Hexagonal BaSr2Co3O6 from first principles

The starting structure is that of BaHgO2 (P6322), with Hg replaced by Co, and the Ba on one of its sites replaced by Sr.

VASP relaxed the atoms and the lattice in PBE+U, with PBE PAW potentials (O, Co, Sr_sv, Ba_sv_GW), a 520 eV cutoff, Gaussian smearing of 0.05 eV, U = 3.32 eV on Co d and 4×4×2 k-points along the computed cell's own vectors. r2SCAN was run once at that geometry, with no U, from the same starting spins. The spins are collinear and spin–orbit coupling is left out, so no moment has an orbital part. An atom's moment is the part within a sphere round it, so the atoms' moments needn't add up to the cell's. In a test, such moments on V to Ni lay typically 0.2 to 0.4 μB from measured ordered moments. In a test, a search of spin orders like the one below ended with antiparallel spins for three in four known antiferromagnets, and with parallel ones for seven in eight ferromagnets.

Computing times, on virtual CPUs of a shared server
Method | k-points | Work | Runs | Total CPU time
PBE+U (VASP) | 4×4×2 | 1 cell of 24 atoms, relaxed | 6 | 11 h
r2SCAN (VASP) | 4×4×2 | 1 cell of 24 atoms, fixed geometry | 1 | 48 min
A total includes any relaxation, mostly from another method's geometry, and further runs for band edges, spin states, other properties or references, whose cells and meshes can differ.

The PBE+U formation energy is against the pure elements, each relaxed by the same method but with no U on Co. It includes the fitted corrections of Wang et al. (2021) that the Materials Project uses: −0.687 eV for each O and −1.638 eV for each Co. In a test on known compounds, such values lay typically 0.05 eV per atom from measured enthalpies, and over 0.18 in one case of ten. It doesn't show whether the crystal is stable against other compounds.

Property | Method and value
Net spin moment of the 24-atom cell | PBE+U gives 18.00 μB, r2SCAN gives 18.00 μB
Formation energy | PBE+U gives −1.976 eV/atom
Volume | PBE+U gives 17.79 Å³ per atom

In PBE+U the state given has parallel spins, and a gap at the computed k-points. Its spins started with sizes of 4 μB on Co. The crystal was first relaxed from a start with parallel spins, and two other patterns of signs were then tried at that geometry. The first state is the one given. The nearest other had antiparallel spins that cancel, and lay 153 meV per atom of Co above it. An order that wasn't tried may lie lower. The relaxation kept the symmetry of the atoms and their starting spins. Any distortions of under 0.02 Å were then averaged out.

The crystal is hexagonal (P6322). Its 24-atom cell in extended XYZ format, in Å:
24
Lattice="6.5384 0 0 -3.2692 5.6624 0 0 0 11.5326" pbc="T T T"
O 4.294 0.269 7.147
O 1.025 5.393 4.386
O 1.355 1.809 7.147
O -1.914 3.853 4.386
O -0.889 2.078 1.38
O 4.158 3.584 7.147
O 2.38 3.584 10.152
O 5.183 1.809 10.152
O 1.914 3.853 1.38
O 0.889 2.078 4.386
O -1.025 5.393 1.38
O 2.244 0.269 10.152
Co 3.269 3.312 8.649
Co 4.503 1.175 8.649
Co 0 2.351 2.883
Co -1.234 4.487 2.883
Co 1.234 4.487 2.883
Co 2.036 1.175 8.649
Sr 3.269 1.887 5.326
Sr 0 3.775 11.092
Sr 3.269 1.887 0.44
Sr 0 3.775 6.207
Ba 0 0 0
Ba 0 0 5.766

Spin moments in μB, in the same order of atoms:
PBE+U: 0.18 0.18 0.18 0.18 0.18 0.18 0.18 0.18 0.18 0.18 0.18 0.18 2.51 2.51 2.51 2.51 2.51 2.51 0.01 0.01 0.01 0.01 0.01 0.01
r2SCAN: 0.21 0.21 0.21 0.21 0.21 0.21 0.21 0.21 0.21 0.21 0.21 0.21 2.46 2.46 2.46 2.46 2.46 2.46 0.01 0.01 0.01 0.01 0.01 0.01